Relaxed structures: BiSbSTe2

In BiSbSTe2, every Sb atom was replaced by Sc, As or In. Each began in the structure of BiSbSTe2, and the atoms and the lattice relaxed within its symmetry.

BiSbSTe2 (R3m), unstable to distortion according to a learned potential, relaxed in r2SCAN+D3(BJ):
{"group": "R3m", "cell": {"a": 4.205, "c": 59.88}, "sites": [["Bi", "3a", 0, 0, 0.3003], ["Bi", "3a", 0, 0, 0.7046], ["S", "3a", 0, 0, 0.1143], ["S", "3a", 0, 0, 0.4961], ["Sb", "3a", 0, 0, 0.1904], ["Sb", "3a", 0, 0, 0.802], ["Te", "3a", 0, 0, 0.002], ["Te", "3a", 0, 0, 0.4011], ["Te", "3a", 0, 0, 0.6034], ["Te", "3a", 0, 0, 0.8859]]}

BiSbSTe2 (R3m), unstable to distortion according to a learned potential, relaxed in PBE+D3(BJ):
{"group": "R3m", "cell": {"a": 4.197, "c": 57.919}, "sites": [["Bi", "3a", 0, 0, 0.2941], ["Bi", "3a", 0, 0, 0.7007], ["S", "3a", 0, 0, 0.5041], ["S", "3a", 0, 0, 0.8874], ["Sb", "3a", 0, 0, 0.1986], ["Sb", "3a", 0, 0, 0.8092], ["Te", "3a", 0, 0, 0.1125], ["Te", "3a", 0, 0, 0.3991], ["Te", "3a", 0, 0, 0.5963], ["Te", "3a", 0, 0, 0.998]]}

BiAsSTe2 (R3m), unstable to distortion according to a learned potential, relaxed in PBE+D3(BJ):
{"group": "R3m", "cell": {"a": 4.062, "c": 56.494}, "sites": [["As", "3a", 0, 0, 0.1965], ["As", "3a", 0, 0, 0.8116], ["Bi", "3a", 0, 0, 0.2914], ["Bi", "3a", 0, 0, 0.7023], ["S", "3a", 0, 0, 0.5047], ["S", "3a", 0, 0, 0.8841], ["Te", "3a", 0, 0, 0.117], ["Te", "3a", 0, 0, 0.4029], ["Te", "3a", 0, 0, 0.5916], ["Te", "3a", 0, 0, 0.9979]]}

BiInSTe2 (R3m), unstable to distortion according to a learned potential, relaxed in PBE+D3(BJ):
{"group": "R3m", "cell": {"a": 4.145, "c": 57.839}, "sites": [["Bi", "3a", 0, 0, 0.294], ["Bi", "3a", 0, 0, 0.7017], ["In", "3a", 0, 0, 0.1991], ["In", "3a", 0, 0, 0.8081], ["S", "3a", 0, 0, 0.5035], ["S", "3a", 0, 0, 0.885], ["Te", "3a", 0, 0, 0.1141], ["Te", "3a", 0, 0, 0.4004], ["Te", "3a", 0, 0, 0.5957], ["Te", "3a", 0, 0, 0.9983]]}

BiAsSTe2 (R3m), held on the lattice of BiSbSTe2, relaxed in r2SCAN+D3(BJ):
{"group": "R3m", "cell": {"a": 4.206, "c": 59.843}, "sites": [["As", "3a", 0, 0, 0.1866], ["As", "3a", 0, 0, 0.8035], ["Bi", "3a", 0, 0, 0.301], ["Bi", "3a", 0, 0, 0.7066], ["S", "3a", 0, 0, 0.1183], ["S", "3a", 0, 0, 0.4947], ["Te", "3a", 0, 0, 0.0033], ["Te", "3a", 0, 0, 0.4033], ["Te", "3a", 0, 0, 0.604], ["Te", "3a", 0, 0, 0.8788]]}

BiAsSTe2 (R3m), held on the lattice of BiSbSTe2, relaxed in PBE+D3(BJ):
{"group": "R3m", "cell": {"a": 4.197, "c": 57.912}, "sites": [["As", "3a", 0, 0, 0.1878], ["As", "3a", 0, 0, 0.8036], ["Bi", "3a", 0, 0, 0.2991], ["Bi", "3a", 0, 0, 0.7074], ["S", "3a", 0, 0, 0.1173], ["S", "3a", 0, 0, 0.4952], ["Te", "3a", 0, 0, 0.0025], ["Te", "3a", 0, 0, 0.4056], ["Te", "3a", 0, 0, 0.6004], ["Te", "3a", 0, 0, 0.8811]]}
